Relaxed structures: MgY3Zn4

One point defect at a time was put into MgY3Zn4: Y-on-Mg antisite; Zn vacancy (8-fold site); Y-on-Zn antisite (14-fold site). The perfect cell has 32 atoms. Its lattice was held, and the atoms relaxed.

MgY3Zn4 (R-3m), relaxed in r2SCAN:
{"group": "R-3m", "cell": {"a": 4.913, "c": 24.533}, "sites": [["Mg", "3b", 0, 0, 0.5], ["Y", "3a", 0, 0, 0], ["Y", "6c", 0, 0, 0.2445], ["Zn", "6c", 0, 0, 0.1249], ["Zn", "6c", 0, 0, 0.374]]}

MgY3Zn4 (R-3m), relaxed in PBEsol:
{"group": "R-3m", "cell": {"a": 4.86, "c": 24.279}, "sites": [["Mg", "3b", 0, 0, 0.5], ["Y", "3a", 0, 0, 0], ["Y", "6c", 0, 0, 0.2447], ["Zn", "6c", 0, 0, 0.1249], ["Zn", "6c", 0, 0, 0.3741]]}

A neutral Y-on-Mg antisite in MgY3Zn4 (R-3m), 32-atom cell, relaxed in r2SCAN:
{"group": "R-3m", "cell": {"a": 9.825, "c": 24.533}, "sites": [["Mg", "9e", 0, 0.5, 0], ["Y", "3a", 0, 0, 0], ["Y", "3b", 0, 0, 0.5], ["Y", "6c", 0, 0, 0.2545], ["Y", "9d", 0, 0.5, 0.5], ["Y", "18h", 0.0075, 0.5037, 0.2544], ["Zn", "6c", 0, 0, 0.1268], ["Zn", "6c", 0, 0, 0.3731], ["Zn", "18h", 0.0042, 0.5021, 0.3756], ["Zn", "18h", 0.0045, 0.5023, 0.8752]]}

A neutral Y-on-Mg antisite in MgY3Zn4 (R-3m), 32-atom cell, relaxed in PBEsol:
{"group": "R-3m", "cell": {"a": 9.72, "c": 24.279}, "sites": [["Mg", "9e", 0, 0.5, 0], ["Y", "3a", 0, 0, 0], ["Y", "3b", 0, 0, 0.5], ["Y", "6c", 0, 0, 0.2542], ["Y", "9d", 0, 0.5, 0.5], ["Y", "18h", 0.007, 0.5035, 0.2541], ["Zn", "6c", 0, 0, 0.1266], ["Zn", "6c", 0, 0, 0.3731], ["Zn", "18h", 0.0037, 0.5019, 0.3755], ["Zn", "18h", 0.0041, 0.502, 0.875]]}

A neutral Zn vacancy (8-fold site) in MgY3Zn4 (R-3m), 32-atom cell, relaxed in r2SCAN:
{"group": "R3m", "cell": {"a": 9.825, "c": 24.533}, "sites": [["Mg", "3a", 0, 0, 0.001], ["Mg", "9b", 0.0082, 0.5041, 0.0002], ["Y", "3a", 0, 0, 0.2557], ["Y", "3a", 0, 0, 0.5009], ["Y", "3a", 0, 0, 0.7366], ["Y", "9b", 0.0051, 0.5026, 0.7444], ["Y", "9b", 0.0107, 0.5053, 0.2566], ["Y", "9b", 0.0124, 0.5062, 0.5], ["Zn", "3a", 0, 0, 0.1318], ["Zn", "3a", 0, 0, 0.3777], ["Zn", "3a", 0, 0, 0.8824], ["Zn", "9b", 0.0045, 0.5022, 0.6241], ["Zn", "9b", 0.0048, 0.5024, 0.1242], ["Zn", "9b", 0.006, 0.503, 0.872], ["Zn", "9b", 0.1678, 0.3355, 0.7083]]}

A neutral Zn vacancy (8-fold site) in MgY3Zn4 (R-3m), 32-atom cell, relaxed in PBEsol:
{"group": "R3m", "cell": {"a": 9.72, "c": 24.279}, "sites": [["Mg", "3a", 0, 0, 0.0012], ["Mg", "9b", 0.0063, 0.5032, 0.9999], ["Y", "3a", 0, 0, 0.2561], ["Y", "3a", 0, 0, 0.5013], ["Y", "3a", 0, 0, 0.7376], ["Y", "9b", 0.0043, 0.5021, 0.7445], ["Y", "9b", 0.0107, 0.5053, 0.2561], ["Y", "9b", 0.0121, 0.506, 0.4999], ["Zn", "3a", 0, 0, 0.1319], ["Zn", "3a", 0, 0, 0.3779], ["Zn", "3a", 0, 0, 0.8822], ["Zn", "9b", 0.0051, 0.5026, 0.624], ["Zn", "9b", 0.0051, 0.5026, 0.1246], ["Zn", "9b", 0.0073, 0.5037, 0.8716], ["Zn", "9b", 0.1679, 0.3358, 0.7082]]}

A neutral Y-on-Zn antisite (14-fold site) in MgY3Zn4 (R-3m), 32-atom cell, relaxed in r2SCAN:
{"group": "R3m", "cell": {"a": 9.825, "c": 24.533}, "sites": [["Mg", "3a", 0, 0, 0.0009], ["Mg", "9b", 0.0044, 0.5022, 0.001], ["Y", "3a", 0, 0, 0.2586], ["Y", "3a", 0, 0, 0.4971], ["Y", "3a", 0, 0, 0.7359], ["Y", "3a", 0, 0, 0.8672], ["Y", "9b", 0.0134, 0.5067, 0.2593], ["Y", "9b", 0.1722, 0.3445, 0.0768], ["Y", "9b", 0.1807, 0.3613, 0.833], ["Zn", "3a", 0, 0, 0.1111], ["Zn", "3a", 0, 0, 0.3738], ["Zn", "3a", 0, 0, 0.6199], ["Zn", "9b", 0.0101, 0.505, 0.6222], ["Zn", "9b", 0.1697, 0.3393, 0.2112], ["Zn", "9b", 0.1708, 0.3416, 0.711], ["Zn", "9b", 0.1765, 0.353, 0.4639]]}

A neutral Y-on-Zn antisite (14-fold site) in MgY3Zn4 (R-3m), 32-atom cell, relaxed in PBEsol:
{"group": "R3m", "cell": {"a": 9.72, "c": 24.279}, "sites": [["Mg", "3a", 0, 0, 0.9995], ["Mg", "9b", 0.0039, 0.502, 0.0011], ["Y", "3a", 0, 0, 0.2579], ["Y", "3a", 0, 0, 0.4972], ["Y", "3a", 0, 0, 0.7355], ["Y", "3a", 0, 0, 0.8633], ["Y", "9b", 0.0092, 0.5046, 0.259], ["Y", "9b", 0.1715, 0.3431, 0.0777], ["Y", "9b", 0.1802, 0.3604, 0.8337], ["Zn", "3a", 0, 0, 0.1113], ["Zn", "3a", 0, 0, 0.374], ["Zn", "3a", 0, 0, 0.6191], ["Zn", "9b", 0.0069, 0.5034, 0.6232], ["Zn", "9b", 0.1704, 0.3407, 0.2119], ["Zn", "9b", 0.1708, 0.3416, 0.7113], ["Zn", "9b", 0.1758, 0.3516, 0.4629]]}
